Relaxed structures: Ru2IrAg

Films of Ru2IrAg with (110) faces were cut to different thicknesses. Each has the bulk's composition, and bare surfaces. Indices refer to the conventional cell of the ordered crystal (Pmmm). The in-plane lattice was held at the bulk's, and all atoms relaxed.

The (110) surface of Ru2IrAg (Pmmm), 4.5 Å film, relaxed in PBE (VASP):
8
Lattice="5.6424 0 0 0 4.7512 0 0 0 15.2284" pbc="T T F"
Ag 0 0.756 6.255
Ir 2.821 0.849 6.612
Ru 1.506 3.122 6.601
Ru 4.137 3.122 6.601
Ru 1.506 1.726 8.628
Ru 4.137 1.726 8.628
Ir 2.821 3.999 8.616
Ag 0 4.092 8.973

The (110) surface of Ru2IrAg (Pmmm), 6.7 Å film, relaxed in PBE (VASP):
12
Lattice="5.6424 0 0 0 4.7512 0 0 0 17.4568" pbc="T T F"
Ag 0 0.805 6.276
Ir 2.821 0.823 6.633
Ru 1.544 3.148 6.573
Ru 4.098 3.148 6.573
Ru 1.494 1.648 8.728
Ru 4.148 1.648 8.728
Ag 0 4.024 8.728
Ir 2.821 4.024 8.728
Ir 2.821 2.473 10.823
Ru 1.544 0.148 10.883
Ru 4.098 0.148 10.883
Ag 0 2.492 11.181

The (110) surface of Ru2IrAg (Pmmm), 8.9 Å film, relaxed in PBE (VASP):
16
Lattice="5.6424 0 0 0 4.7512 0 0 0 19.6852" pbc="T T F"
Ag 0 0.815 6.23
Ir 2.821 0.841 6.622
Ru 1.556 3.167 6.589
Ru 4.086 3.167 6.589
Ru 1.515 1.701 8.671
Ru 4.128 1.701 8.671
Ag 0 4.117 8.729
Ir 2.821 4.067 8.771
Ir 2.821 2.429 10.914
Ru 1.515 0.043 11.014
Ru 4.128 0.043 11.014
Ag 0 2.379 10.956
Ir 2.821 0.904 13.063
Ru 1.556 3.329 13.096
Ru 4.086 3.329 13.096
Ag 0 0.93 13.455
